Relaxed structures: GaAl2P2As

In GaAl2P2As, every P atom was replaced by N or Sb. Each began in the structure of GaAl2P2As, and the atoms and the lattice relaxed within its symmetry.

GaAl2P2As (Imm2), relaxed in revPBE (GPAW):
{"group": "Imm2", "cell": {"a": 3.976, "b": 11.939, "c": 5.622}, "sites": [["Al", "4d", 0, 0.3284, 0.0057], ["As", "2b", 0, 0.5, 0.754], ["Ga", "2a", 0, 0, 0.9891], ["P", "4d", 0, 0.1685, 0.7477]]}

GaAl2Sb2As (Imm2), relaxed in revPBE (GPAW):
{"group": "Imm2", "cell": {"a": 4.328, "b": 12.936, "c": 6.09}, "sites": [["Al", "4d", 0, 0.3427, 0.9896], ["As", "2b", 0, 0.5, 0.7502], ["Ga", "2a", 0, 0, 0.0195], ["Sb", "4d", 0, 0.1659, 0.7506]]}
